Relaxed structures: Cu3NbSe4

In Cu3NbSe4, one Se atom in 16 was replaced by As or Te. All runs used one cell of 32 atoms, in which the atoms and the lattice relaxed.

Cu3NbSe4 (P-43m), relaxed in PBE (GPAW):
{"group": "P-43m", "cell": {"a": 5.732}, "sites": [["Cu", "3d", 0, 0, 0.5], ["Nb", "1a", 0, 0, 0], ["Se", "4e", 0.2477, 0.2477, 0.7523]]}

As substituting for Se in Cu3NbSe4 (P-43m), 1 in 16, relaxed in PBE (GPAW):
{"group": "R3m", "cell": {"a": 16.208, "c": 9.939}, "sites": [["As", "3a", 0, 0, 0.2496], ["Cu", "9b", 0.0822, 0.1643, 0.1687], ["Cu", "9b", 0.166, 0.083, 0.8322], ["Cu", "18c", 0.0001, 0.2502, 0.5003], ["Nb", "3a", 0, 0, 0.9998], ["Nb", "9b", 0.1669, 0.3337, 0.3331], ["Se", "9b", 0.0829, 0.1657, 0.9165], ["Se", "9b", 0.167, 0.3341, 0.5804], ["Se", "9b", 0.1681, 0.084, 0.5833], ["Se", "18c", 0.0018, 0.2505, 0.251]]}

Te substituting for Se in Cu3NbSe4 (P-43m), 1 in 16, relaxed in PBE (GPAW):
{"group": "R3m", "cell": {"a": 16.302, "c": 9.91}, "sites": [["Cu", "9b", 0.0847, 0.1693, 0.1645], ["Cu", "9b", 0.1666, 0.0833, 0.8335], ["Cu", "18c", 0.0008, 0.2497, 0.4998], ["Nb", "3a", 0, 0, 0.9996], ["Nb", "9b", 0.1673, 0.3345, 0.3328], ["Se", "9b", 0.0821, 0.1642, 0.9162], ["Se", "9b", 0.1668, 0.3337, 0.5809], ["Se", "9b", 0.168, 0.084, 0.5835], ["Se", "18c", 0.0031, 0.2528, 0.2499], ["Te", "3a", 0, 0, 0.2686]]}
